Relaxed structures: MgCd2ZnS4

In MgCd2ZnS4, one Zn atom in 4 was replaced by B or Mn. All runs used one cell of 32 atoms, in which the atoms and the lattice relaxed.

MgCd2ZnS4 (P3m1), relaxed in r2SCAN+rVV10:
{"group": "P3m1", "cell": {"a": 4.011, "c": 13.178}, "sites": [["Cd", "1a", 0, 0, 0.7572], ["Cd", "1c", "2/3", "1/3", 0.4932], ["Mg", "1c", "2/3", "1/3", 0.0083], ["S", "1a", 0, 0, 0.4219], ["S", "1a", 0, 0, 0.9491], ["S", "1c", "2/3", "1/3", 0.1941], ["S", "1c", "2/3", "1/3", 0.6847], ["Zn", "1a", 0, 0, 0.2455]]}

B substituting for Zn in MgCd2ZnS4 (P3m1), 1 in 4, relaxed in r2SCAN:
{"group": "P3", "cell": {"a": 8.176, "c": 13.05}, "sites": [["B", "1c", "2/3", "1/3", 0.2415], ["Cd", "1a", 0, 0, 0.5072], ["Cd", "1c", "2/3", "1/3", 0.7446], ["Cd", "3d", 0.168, 0.8259, 0.758], ["Cd", "3d", 0.4963, 0.0066, 0.4846], ["Mg", "1a", 0, 0, 0.9957], ["Mg", "3d", 0.5039, 0.4919, 0.008], ["S", "1a", 0, 0, 0.1867], ["S", "1a", 0, 0, 0.6996], ["S", "1c", "2/3", "1/3", 0.3953], ["S", "1c", "2/3", "1/3", 0.9391], ["S", "3d", 0.0018, 0.4975, 0.6793], ["S", "3d", 0.1548, 0.8288, 0.4224], ["S", "3d", 0.1684, 0.3399, 0.9567], ["S", "3d", 0.5278, 0.4587, 0.197], ["Zn", "3d", 0.0581, 0.7746, 0.2569]]}

B substituting for Zn in MgCd2ZnS4 (P3m1), 1 in 4, relaxed in PBEsol:
{"group": "P3", "cell": {"a": 8.099, "c": 12.917}, "sites": [["B", "1c", "2/3", "1/3", 0.2453], ["Cd", "1a", 0, 0, 0.5051], ["Cd", "1c", "2/3", "1/3", 0.7458], ["Cd", "3d", 0.1681, 0.8265, 0.757], ["Cd", "3d", 0.498, 0.0042, 0.4844], ["Mg", "1a", 0, 0, 0.994], ["Mg", "3d", 0.5047, 0.4933, 0.0103], ["S", "1a", 0, 0, 0.186], ["S", "1a", 0, 0, 0.698], ["S", "1c", "2/3", "1/3", 0.3995], ["S", "1c", "2/3", "1/3", 0.9397], ["S", "3d", 0.0012, 0.4977, 0.6792], ["S", "3d", 0.1582, 0.8317, 0.4228], ["S", "3d", 0.1699, 0.341, 0.9546], ["S", "3d", 0.5313, 0.4652, 0.2006], ["Zn", "3d", 0.0775, 0.7828, 0.2527]]}

Mn substituting for Zn in MgCd2ZnS4 (P3m1), 1 in 4, spin-polarized, relaxed in r2SCAN:
{"group": "P3m1", "cell": {"a": 8.087, "c": 13.209}, "sites": [["Cd", "1a", 0, 0, 0.7578], ["Cd", "1b", "1/3", "2/3", 0.4918], ["Cd", "3d", 0.001, 0.5005, 0.7566], ["Cd", "3d", 0.3338, 0.1669, 0.494], ["Mg", "1b", "1/3", "2/3", 0.0086], ["Mg", "3d", 0.3353, 0.1676, 0.007], ["Mn", "1a", 0, 0, 0.2423], ["S", "1a", 0, 0, 0.4248], ["S", "1a", 0, 0, 0.9508], ["S", "1b", "1/3", "2/3", 0.1949], ["S", "1b", "1/3", "2/3", 0.6842], ["S", "3d", 0.001, 0.5005, 0.9488], ["S", "3d", 0.3332, 0.1666, 0.6861], ["S", "3d", 0.341, 0.1705, 0.1928], ["S", "3d", 0.5003, 0.0006, 0.4226], ["Zn", "3d", 0.5006, 0.0012, 0.2457]]}

Mn substituting for Zn in MgCd2ZnS4 (P3m1), 1 in 4, spin-polarized, relaxed in PBEsol:
{"group": "P3m1", "cell": {"a": 8.028, "c": 13.099}, "sites": [["Cd", "1a", 0, 0, 0.7573], ["Cd", "1b", "1/3", "2/3", 0.4925], ["Cd", "3d", 0.0004, 0.5002, 0.7559], ["Cd", "3d", 0.3327, 0.1663, 0.4936], ["Mg", "1b", "1/3", "2/3", 0.0083], ["Mg", "3d", 0.3349, 0.1674, 0.0075], ["Mn", "1a", 0, 0, 0.2414], ["S", "1a", 0, 0, 0.4222], ["S", "1a", 0, 0, 0.9496], ["S", "1b", "1/3", "2/3", 0.1958], ["S", "1b", "1/3", "2/3", 0.6846], ["S", "3d", 0.0007, 0.5003, 0.9478], ["S", "3d", 0.3329, 0.1664, 0.6856], ["S", "3d", 0.3385, 0.1693, 0.1948], ["S", "3d", 0.5002, 0.0005, 0.4235], ["Zn", "3d", 0.5003, 0.0007, 0.2461]]}

Mn substituting for Zn in MgCd2ZnS4 (P3m1), 1 in 4, spin-polarized, relaxed in r2SCAN+rVV10:
{"group": "P3m1", "cell": {"a": 8.05, "c": 13.166}, "sites": [["Cd", "1a", 0, 0, 0.7581], ["Cd", "1b", "1/3", "2/3", 0.4918], ["Cd", "3d", 0.001, 0.5005, 0.7566], ["Cd", "3d", 0.3337, 0.1668, 0.4942], ["Mg", "1b", "1/3", "2/3", 0.0089], ["Mg", "3d", 0.3353, 0.1677, 0.0071], ["Mn", "1a", 0, 0, 0.242], ["S", "1a", 0, 0, 0.4243], ["S", "1a", 0, 0, 0.9507], ["S", "1b", "1/3", "2/3", 0.1951], ["S", "1b", "1/3", "2/3", 0.6839], ["S", "3d", 0.0011, 0.5006, 0.9487], ["S", "3d", 0.3331, 0.1666, 0.686], ["S", "3d", 0.341, 0.1705, 0.1929], ["S", "3d", 0.5004, 0.0007, 0.4225], ["Zn", "3d", 0.5005, 0.001, 0.2457]]}
